Relaxed structures: Pt3Zn5

Biaxial strain was applied to Pt3Zn5 in the (001) plane. Positive strain is tensile. Indices refer to the conventional cell of the ordered crystal (Pmm2). On the hexagonal axes of the simpler crystal in which Zn and Pt aren't told apart, (001) is of the type {10-10}. The atoms and the rest of the lattice relaxed, so that the only stress is the imposed one.

Pt3Zn5 (Pmm2), -0.75% biaxial strain in the (001) plane, relaxed in PBE (VASP):
{"group": "Pmm2", "cell": {"a": 4.507, "b": 5.593, "c": 4.671}, "sites": [["Pt", "1c", 0.5, 0, 0.6303], ["Pt", "2g", 0, 0.2521, 0.8532], ["Zn", "1a", 0, 0, 0.346], ["Zn", "1b", 0, 0.5, 0.3431], ["Zn", "1d", 0.5, 0.5, 0.6705], ["Zn", "2h", 0.5, 0.2461, 0.1519]]}

Pt3Zn5 (Pmm2), +0.75% biaxial strain in the (001) plane, relaxed in PBE (VASP):
{"group": "Pmm2", "cell": {"a": 4.576, "b": 5.678, "c": 4.601}, "sites": [["Pt", "1c", 0.5, 0, 0.6343], ["Pt", "2g", 0, 0.2526, 0.851], ["Zn", "1a", 0, 0, 0.3466], ["Zn", "1b", 0, 0.5, 0.3417], ["Zn", "1d", 0.5, 0.5, 0.6709], ["Zn", "2h", 0.5, 0.2448, 0.1522]]}

Pt3Zn5 (Pmm2), +1.5% biaxial strain in the (001) plane, relaxed in PBE (VASP):
{"group": "Pmm2", "cell": {"a": 4.61, "b": 5.72, "c": 4.569}, "sites": [["Pt", "1c", 0.5, 0, 0.6359], ["Pt", "2g", 0, 0.2529, 0.8503], ["Zn", "1a", 0, 0, 0.347], ["Zn", "1b", 0, 0.5, 0.3413], ["Zn", "1d", 0.5, 0.5, 0.6708], ["Zn", "2h", 0.5, 0.2442, 0.1522]]}

Pt3Zn5 (Pmm2), +1.5% biaxial strain in the (001) plane, other dimensions held, relaxed in PBE (VASP):
{"group": "Pmm2", "cell": {"a": 4.61, "b": 5.72, "c": 4.634}, "sites": [["Pt", "1c", 0.5, 0, 0.6324], ["Pt", "2g", 0, 0.2527, 0.8521], ["Zn", "1a", 0, 0, 0.3484], ["Zn", "1b", 0, 0.5, 0.3418], ["Zn", "1d", 0.5, 0.5, 0.6724], ["Zn", "2h", 0.5, 0.2427, 0.1504]]}
